Relaxed structures: SnSi5C6

One point defect at a time was put into SnSi5C6: C vacancy (site 4 of 6); C vacancy (site 5 of 6); Si-on-Sn antisite. The perfect cell has 48 atoms. Its lattice was held, and the atoms relaxed.

A neutral C vacancy (site 5 of 6) in SnSi5C6 (P3m1), 48-atom cell, relaxed in PBEsol:
{"group": "P3m1", "cell": {"a": 6.316, "c": 15.575}, "sites": [["C", "1a", 0, 0, 0.782], ["C", "1b", "1/3", "2/3", 0.3009], ["C", "1b", "1/3", "2/3", 0.9405], ["C", "1c", "2/3", "1/3", 0.1432], ["C", "1c", "2/3", "1/3", 0.6219], ["C", "3d", 0.1666, 0.3333, 0.1417], ["C", "3d", 0.1668, 0.3335, 0.6206], ["C", "3d", 0.3317, 0.1659, 0.3024], ["C", "3d", 0.3337, 0.1668, 0.9406], ["C", "3d", 0.5001, 0.0002, 0.7824], ["C", "3d", 0.5019, 0.0038, 0.4597], ["Si", "1a", 0, 0, 0.3489], ["Si", "1a", 0, 0, 0.6605], ["Si", "1b", "1/3", "2/3", 0.1795], ["Si", "1b", "1/3", "2/3", 0.822], ["Si", "1c", "2/3", "1/3", 0.5009], ["Si", "3d", 0.0002, 0.5001, 0.6613], ["Si", "3d", 0.1733, 0.3465, 0.4991], ["Si", "3d", 0.3312, 0.1656, 0.1806], ["Si", "3d", 0.3337, 0.1668, 0.8222], ["Si", "3d", 0.5005, 0.001, 0.3393], ["Sn", "1c", "2/3", "1/3", 0.0015], ["Sn", "3d", 0.1666, 0.3332, 0.0008]]}
